Relaxed structures: Al3BAs4

In Al3BAs4, every As atom was replaced by N, P or Sb. Each began in the structure of Al3BAs4, and the atoms and the lattice relaxed within its symmetry.

Al3BAs4 (R3m), relaxed in r2SCAN (our DFT code):
{"group": "R3m", "cell": {"a": 3.869, "c": 38.294}, "sites": [["Al", "3a", 0, 0, 0], ["Al", "3a", 0, 0, 0.2462], ["Al", "3a", 0, 0, 0.7538], ["As", "3a", 0, 0, 0.0638], ["As", "3a", 0, 0, 0.31], ["As", "3a", 0, 0, 0.5561], ["As", "3a", 0, 0, 0.8182], ["B", "3a", 0, 0, 0.5019]]}

Al3BAs4 (R3m), relaxed in PBEsol (our DFT code):
{"group": "R3m", "cell": {"a": 3.855, "c": 38.329}, "sites": [["Al", "3a", 0, 0, 0.2458], ["Al", "3a", 0, 0, 0.7539], ["Al", "3a", 0, 0, 0.9998], ["As", "3a", 0, 0, 0.1815], ["As", "3a", 0, 0, 0.4443], ["As", "3a", 0, 0, 0.6902], ["As", "3a", 0, 0, 0.9362], ["B", "3a", 0, 0, 0.4983]]}

Al3BAs4 (R3m), relaxed in r2SCAN+rVV10 (our DFT code):
{"group": "R3m", "cell": {"a": 3.858, "c": 38.229}, "sites": [["Al", "3a", 0, 0, 0.0001], ["Al", "3a", 0, 0, 0.2462], ["Al", "3a", 0, 0, 0.7539], ["As", "3a", 0, 0, 0.0638], ["As", "3a", 0, 0, 0.3099], ["As", "3a", 0, 0, 0.5561], ["As", "3a", 0, 0, 0.8182], ["B", "3a", 0, 0, 0.5018]]}

Al3BAs4 (R3m), relaxed in PBE0 (VASP):
{"group": "R3m", "cell": {"a": 3.853, "c": 38.31}, "sites": [["Al", "3a", 0, 0, 0.0001], ["Al", "3a", 0, 0, 0.2461], ["Al", "3a", 0, 0, 0.7541], ["As", "3a", 0, 0, 0.0638], ["As", "3a", 0, 0, 0.3099], ["As", "3a", 0, 0, 0.5559], ["As", "3a", 0, 0, 0.8183], ["B", "3a", 0, 0, 0.5017]]}

Al3BN4 (R3m), unstable to distortion according to a learned potential, relaxed in r2SCAN (our DFT code):
{"group": "R3m", "cell": {"a": 2.982, "c": 29.11}, "sites": [["Al", "3a", 0, 0, 0.0003], ["Al", "3a", 0, 0, 0.246], ["Al", "3a", 0, 0, 0.7548], ["B", "3a", 0, 0, 0.4965], ["N", "3a", 0, 0, 0.1814], ["N", "3a", 0, 0, 0.4443], ["N", "3a", 0, 0, 0.6906], ["N", "3a", 0, 0, 0.9361]]}

Al3BN4 (R3m), unstable to distortion according to a learned potential, relaxed in r2SCAN+rVV10 (our DFT code):
{"group": "R3m", "cell": {"a": 2.979, "c": 29.086}, "sites": [["Al", "3a", 0, 0, 0.0003], ["Al", "3a", 0, 0, 0.246], ["Al", "3a", 0, 0, 0.7547], ["B", "3a", 0, 0, 0.4965], ["N", "3a", 0, 0, 0.1814], ["N", "3a", 0, 0, 0.4443], ["N", "3a", 0, 0, 0.6906], ["N", "3a", 0, 0, 0.9361]]}

Al3BP4 (R3m), relaxed in r2SCAN+rVV10 (our DFT code):
{"group": "R3m", "cell": {"a": 3.71, "c": 36.87}, "sites": [["Al", "3a", 0, 0, 0.0002], ["Al", "3a", 0, 0, 0.2459], ["Al", "3a", 0, 0, 0.7544], ["B", "3a", 0, 0, 0.5019], ["P", "3a", 0, 0, 0.064], ["P", "3a", 0, 0, 0.3097], ["P", "3a", 0, 0, 0.5554], ["P", "3a", 0, 0, 0.8185]]}

Al3BP4 (R3m), relaxed in PBE0 (VASP):
{"group": "R3m", "cell": {"a": 3.699, "c": 36.88}, "sites": [["Al", "3a", 0, 0, 0.0002], ["Al", "3a", 0, 0, 0.2459], ["Al", "3a", 0, 0, 0.7545], ["B", "3a", 0, 0, 0.5018], ["P", "3a", 0, 0, 0.064], ["P", "3a", 0, 0, 0.3096], ["P", "3a", 0, 0, 0.5552], ["P", "3a", 0, 0, 0.8187]]}

Al3BSb4 (R3m), relaxed in r2SCAN (our DFT code):
{"group": "R3m", "cell": {"a": 4.212, "c": 41.741}, "sites": [["Al", "3a", 0, 0, 0.0001], ["Al", "3a", 0, 0, 0.2463], ["Al", "3a", 0, 0, 0.7539], ["B", "3a", 0, 0, 0.5014], ["Sb", "3a", 0, 0, 0.0639], ["Sb", "3a", 0, 0, 0.3101], ["Sb", "3a", 0, 0, 0.5563], ["Sb", "3a", 0, 0, 0.8181]]}

Al3BSb4 (R3m), relaxed in PBEsol (our DFT code):
{"group": "R3m", "cell": {"a": 4.186, "c": 41.67}, "sites": [["Al", "3a", 0, 0, 0.2457], ["Al", "3a", 0, 0, 0.7537], ["Al", "3a", 0, 0, 0.9997], ["B", "3a", 0, 0, 0.4988], ["Sb", "3a", 0, 0, 0.1816], ["Sb", "3a", 0, 0, 0.4441], ["Sb", "3a", 0, 0, 0.6901], ["Sb", "3a", 0, 0, 0.9361]]}

Al3BSb4 (R3m), relaxed in r2SCAN+rVV10 (our DFT code):
{"group": "R3m", "cell": {"a": 4.196, "c": 41.643}, "sites": [["Al", "3a", 0, 0, 0.0002], ["Al", "3a", 0, 0, 0.2464], ["Al", "3a", 0, 0, 0.754], ["B", "3a", 0, 0, 0.5013], ["Sb", "3a", 0, 0, 0.0639], ["Sb", "3a", 0, 0, 0.31], ["Sb", "3a", 0, 0, 0.5562], ["Sb", "3a", 0, 0, 0.8181]]}

Al3BSb4 (R3m), relaxed in HSE06 (our DFT code):
{"group": "R3m", "cell": {"a": 4.196, "c": 41.696}, "sites": [["Al", "3a", 0, 0, 0.246], ["Al", "3a", 0, 0, 0.7537], ["Al", "3a", 0, 0, 0.9999], ["B", "3a", 0, 0, 0.4986], ["Sb", "3a", 0, 0, 0.1818], ["Sb", "3a", 0, 0, 0.4439], ["Sb", "3a", 0, 0, 0.69], ["Sb", "3a", 0, 0, 0.9361]]}

Al3BP4 (R3m), held on the lattice of Al3BAs4, relaxed in r2SCAN (our DFT code):
{"group": "R3m", "cell": {"a": 3.869, "c": 38.295}, "sites": [["Al", "3a", 0, 0, 0.2455], ["Al", "3a", 0, 0, 0.7539], ["Al", "3a", 0, 0, 0.9997], ["B", "3a", 0, 0, 0.503], ["P", "3a", 0, 0, 0.064], ["P", "3a", 0, 0, 0.3098], ["P", "3a", 0, 0, 0.5557], ["P", "3a", 0, 0, 0.8185]]}

Al3BP4 (R3m), held on the lattice of Al3BAs4, relaxed in r2SCAN+rVV10 (our DFT code):
{"group": "R3m", "cell": {"a": 3.858, "c": 38.229}, "sites": [["Al", "3a", 0, 0, 0.2455], ["Al", "3a", 0, 0, 0.7539], ["Al", "3a", 0, 0, 0.9998], ["B", "3a", 0, 0, 0.5029], ["P", "3a", 0, 0, 0.064], ["P", "3a", 0, 0, 0.3098], ["P", "3a", 0, 0, 0.5556], ["P", "3a", 0, 0, 0.8185]]}

Al3BP4 (R3m), held on the lattice of Al3BAs4, relaxed in HSE06 (our DFT code):
{"group": "R3m", "cell": {"a": 3.863, "c": 38.337}, "sites": [["Al", "3a", 0, 0, 0.2454], ["Al", "3a", 0, 0, 0.754], ["Al", "3a", 0, 0, 0.9997], ["B", "3a", 0, 0, 0.5029], ["P", "3a", 0, 0, 0.0641], ["P", "3a", 0, 0, 0.3097], ["P", "3a", 0, 0, 0.5555], ["P", "3a", 0, 0, 0.8187]]}
